Relaxed structures: Si3C

Biaxial strain was applied to Si3C in the (001) plane. Positive strain is tensile. The atoms and the rest of the lattice relaxed, so that the only stress is the imposed one.

Si3C (Imm2), relaxed in vdW-DF3-opt2 (Quantum ESPRESSO):
{"group": "Imm2", "cell": {"a": 3.412, "b": 11.538, "c": 6.111}, "sites": [["C", "4d", 0, 0.4249, 0.3387], ["Si", "4d", 0, 0.0966, 0.3342], ["Si", "4d", 0, 0.1373, 0.7019], ["Si", "4d", 0, 0.3414, 0.6252]]}

Si3C (Imm2), -1.5% biaxial strain in the (001) plane, relaxed in r2SCAN (our DFT code):
{"group": "Imm2", "cell": {"a": 3.363, "b": 11.342, "c": 6.132}, "sites": [["C", "4d", 0, 0.4237, 0.3383], ["Si", "4d", 0, 0.0974, 0.3359], ["Si", "4d", 0, 0.1383, 0.7009], ["Si", "4d", 0, 0.3423, 0.6249]]}

Si3C (Imm2), -1.5% biaxial strain in the (001) plane, relaxed in PBEsol (our DFT code):
{"group": "Imm2", "cell": {"a": 3.311, "b": 11.29, "c": 6.164}, "sites": [["C", "4d", 0, 0.4262, 0.6622], ["Si", "4d", 0, 0.0981, 0.6605], ["Si", "4d", 0, 0.1382, 0.2962], ["Si", "4d", 0, 0.3419, 0.3811]]}

Si3C (Imm2), -1.5% biaxial strain in the (001) plane, relaxed in vdW-DF3-opt2 (Quantum ESPRESSO):
{"group": "Imm2", "cell": {"a": 3.361, "b": 11.364, "c": 6.164}, "sites": [["C", "4d", 0, 0.4249, 0.3383], ["Si", "4d", 0, 0.0975, 0.337], ["Si", "4d", 0, 0.1379, 0.7019], ["Si", "4d", 0, 0.3419, 0.6228]]}

Si3C (Imm2), -1.5% biaxial strain in the (001) plane, relaxed in HSE06 (our DFT code):
{"group": "Imm2", "cell": {"a": 3.363, "b": 11.28, "c": 6.119}, "sites": [["C", "4d", 0, 0.4246, 0.6617], ["Si", "4d", 0, 0.0978, 0.6646], ["Si", "4d", 0, 0.138, 0.2989], ["Si", "4d", 0, 0.3429, 0.3748]]}

Si3C (Imm2), -1.5% biaxial strain in the (001) plane, relaxed in LDA (CP2K):
{"group": "Imm2", "cell": {"a": 3.303, "b": 11.194, "c": 6.098}, "sites": [["C", "4d", 0, 0.4258, 0.338], ["Si", "4d", 0, 0.0978, 0.3382], ["Si", "4d", 0, 0.1384, 0.7025], ["Si", "4d", 0, 0.3423, 0.6214]]}

Si3C (Imm2), -3% biaxial strain in the (001) plane, relaxed in r2SCAN (our DFT code):
{"group": "Imm2", "cell": {"a": 3.312, "b": 11.169, "c": 6.195}, "sites": [["C", "4d", 0, 0.4237, 0.3379], ["Si", "4d", 0, 0.0984, 0.339], ["Si", "4d", 0, 0.139, 0.7008], ["Si", "4d", 0, 0.3433, 0.6223]]}

Si3C (Imm2), -3% biaxial strain in the (001) plane, relaxed in PBEsol (our DFT code):
{"group": "Imm2", "cell": {"a": 3.261, "b": 11.118, "c": 6.233}, "sites": [["C", "4d", 0, 0.426, 0.3373], ["Si", "4d", 0, 0.0993, 0.3429], ["Si", "4d", 0, 0.1392, 0.7035], ["Si", "4d", 0, 0.3434, 0.6163]]}

Si3C (Imm2), -3% biaxial strain in the (001) plane, relaxed in vdW-DF3-opt2 (Quantum ESPRESSO):
{"group": "Imm2", "cell": {"a": 3.309, "b": 11.191, "c": 6.229}, "sites": [["C", "4d", 0, 0.4247, 0.3379], ["Si", "4d", 0, 0.0986, 0.3401], ["Si", "4d", 0, 0.1388, 0.7016], ["Si", "4d", 0, 0.3432, 0.6204]]}

Si3C (Imm2), -3% biaxial strain in the (001) plane, relaxed in HSE06 (our DFT code):
{"group": "Imm2", "cell": {"a": 3.312, "b": 11.109, "c": 6.176}, "sites": [["C", "4d", 0, 0.4245, 0.662], ["Si", "4d", 0, 0.0987, 0.6616], ["Si", "4d", 0, 0.1386, 0.2989], ["Si", "4d", 0, 0.3435, 0.3776]]}

Si3C (Imm2), -3% biaxial strain in the (001) plane, relaxed in LDA (CP2K):
{"group": "Imm2", "cell": {"a": 3.253, "b": 11.024, "c": 6.161}, "sites": [["C", "4d", 0, 0.0745, 0.3376], ["Si", "4d", 0, 0.1565, 0.6189], ["Si", "4d", 0, 0.3607, 0.7022], ["Si", "4d", 0, 0.401, 0.3412]]}

Si3C (Imm2), -4.5% biaxial strain in the (001) plane, relaxed in r2SCAN (our DFT code):
{"group": "Imm2", "cell": {"a": 3.261, "b": 10.996, "c": 6.254}, "sites": [["C", "4d", 0, 0.4236, 0.6624], ["Si", "4d", 0, 0.0996, 0.6582], ["Si", "4d", 0, 0.1397, 0.2994], ["Si", "4d", 0, 0.3445, 0.38]]}

Si3C (Imm2), -4.5% biaxial strain in the (001) plane, relaxed in PBEsol (our DFT code):
{"group": "Imm2", "cell": {"a": 3.21, "b": 10.946, "c": 6.352}, "sites": [["C", "4d", 0, 0.0741, 0.3369], ["Si", "4d", 0, 0.1548, 0.6125], ["Si", "4d", 0, 0.3601, 0.7032], ["Si", "4d", 0, 0.3991, 0.3474]]}

Si3C (Imm2), -4.5% biaxial strain in the (001) plane, relaxed in vdW-DF3-opt2 (Quantum ESPRESSO):
{"group": "Imm2", "cell": {"a": 3.258, "b": 11.018, "c": 6.304}, "sites": [["C", "4d", 0, 0.0754, 0.3373], ["Si", "4d", 0, 0.1552, 0.6177], ["Si", "4d", 0, 0.3603, 0.7015], ["Si", "4d", 0, 0.4001, 0.3436]]}

Si3C (Imm2), -4.5% biaxial strain in the (001) plane, relaxed in HSE06 (our DFT code):
{"group": "Imm2", "cell": {"a": 3.261, "b": 10.937, "c": 6.25}, "sites": [["C", "4d", 0, 0.4242, 0.6625], ["Si", "4d", 0, 0.0998, 0.6582], ["Si", "4d", 0, 0.1396, 0.2991], ["Si", "4d", 0, 0.3451, 0.3803]]}

Si3C (Imm2), -4.5% biaxial strain in the (001) plane, relaxed in LDA (CP2K):
{"group": "Imm2", "cell": {"a": 3.203, "b": 10.853, "c": 6.242}, "sites": [["C", "4d", 0, 0.4253, 0.337], ["Si", "4d", 0, 0.1003, 0.3449], ["Si", "4d", 0, 0.1403, 0.7021], ["Si", "4d", 0, 0.3453, 0.616]]}

Si3C (Imm2), -4.5% biaxial strain in the (001) plane, other dimensions held, relaxed in r2SCAN (our DFT code):
{"group": "Imm2", "cell": {"a": 3.261, "b": 10.996, "c": 6.092}, "sites": [["C", "4d", 0, 0.0758, 0.663], ["Si", "4d", 0, 0.157, 0.3803], ["Si", "4d", 0, 0.3605, 0.2971], ["Si", "4d", 0, 0.4008, 0.6596]]}

Si3C (Imm2), -4.5% biaxial strain in the (001) plane, other dimensions held, relaxed in PBEsol (our DFT code):
{"group": "Imm2", "cell": {"a": 3.21, "b": 10.946, "c": 6.102}, "sites": [["C", "4d", 0, 0.0733, 0.3358], ["Si", "4d", 0, 0.157, 0.613], ["Si", "4d", 0, 0.3596, 0.7068], ["Si", "4d", 0, 0.3998, 0.3444]]}

Si3C (Imm2), -4.5% biaxial strain in the (001) plane, other dimensions held, relaxed in vdW-DF3-opt2 (Quantum ESPRESSO):
{"group": "Imm2", "cell": {"a": 3.258, "b": 11.018, "c": 6.111}, "sites": [["C", "4d", 0, 0.4253, 0.6633], ["Si", "4d", 0, 0.0994, 0.6584], ["Si", "4d", 0, 0.1396, 0.2959], ["Si", "4d", 0, 0.3429, 0.3824]]}

Si3C (Imm2), -4.5% biaxial strain in the (001) plane, other dimensions held, relaxed in HSE06 (our DFT code):
{"group": "Imm2", "cell": {"a": 3.261, "b": 10.937, "c": 6.083}, "sites": [["C", "4d", 0, 0.0751, 0.663], ["Si", "4d", 0, 0.1566, 0.3807], ["Si", "4d", 0, 0.3608, 0.2968], ["Si", "4d", 0, 0.4007, 0.6595]]}

Si3C (Imm2), -4.5% biaxial strain in the (001) plane, other dimensions held, relaxed in LDA (CP2K):
{"group": "Imm2", "cell": {"a": 3.203, "b": 10.853, "c": 6.04}, "sites": [["C", "4d", 0, 0.426, 0.3363], ["Si", "4d", 0, 0.0998, 0.3428], ["Si", "4d", 0, 0.1403, 0.7049], ["Si", "4d", 0, 0.3434, 0.6161]]}
